Tetragonal WVO4 from first principles

WVO4 was built from WTiO4 (P-421m; itself made from TiO2 by substitution) by replacing Ti by Hf, then replacing Hf by V.

How was it computed?
We optimised the atoms and lattice with plane-wave PBE in our DFT code, keeping the symmetry. We then ran rVV10+U (VASP; U = 4 eV on V d, U = 4.38 eV on Mo d) and the hybrid HSEsol (our DFT code) on the result. For comparison we relaxed it with the machine-learned potential MACE-MPA-0.

Computing times, on virtual CPUs of a shared Intel Xeon (Granite Rapids) server
Method | k-points | One run
PBE (our DFT code) | 7×7×5 | 2.4 min on 1 CPU
rVV10+U (VASP) | 7×7×5 | not given
HSEsol (our DFT code) | 4×4×3 | 5.1 min on 2 CPUs
MACE-MPA-0 | n/a | under 1 s on 1 CPU
One run is the wall time to compute the 12-atom cell from scratch, at fixed geometry with those k-points, plus any analysis of its bands, orbitals and charges, which differs between methods.

PBE often misses the gap of magnetic compounds like this one. The density of states is a broadened average over interpolated bands, and can be 20% or more from the value at the Fermi level itself. The spins were started parallel, and another order may lie lower.

Where are the atoms?
The crystal is tetragonal (P-421m). Its primitive cell in extended XYZ format, in Å:
12
Lattice="4.7506 0 0 0 4.7506 0 0 0 5.6518" pbc="T T T"
O 1.039 3.415 0.722
O 1.336 1.039 4.93
O 3.415 3.711 4.93
O 3.711 1.336 0.722
O 0.984 3.36 3.521
O 1.391 0.984 2.131
O 3.36 3.766 2.131
O 3.766 1.391 3.521
V 0 2.375 5.124
V 2.375 0 0.527
W 0 2.375 2.009
W 2.375 0 3.643

What does the calculation predict?
Property | Method and value
Formation energy (eV/atom) | PBE gives −2.157
Spin moment per atom (μB) | PBE gives 0.12, rVV10+U gives 0.17, HSEsol gives 0.17
Volume per atom (Å³) | PBE gives 10.63, MACE-MPA-0 gives 11.53
Bulk modulus (GPa) | MACE-MPA-0 gives 183
Density of states within 0.4 eV of E_F (states/eV per atom) | PBE gives 0.39, rVV10+U gives 0.27

It has no band gap in PBE, and the states at the Fermi level are mainly V d and W d.

What is known of its stability?
At 0 K, MACE-MPA-0 finds no imaginary vibration in a supercell of 48 atoms.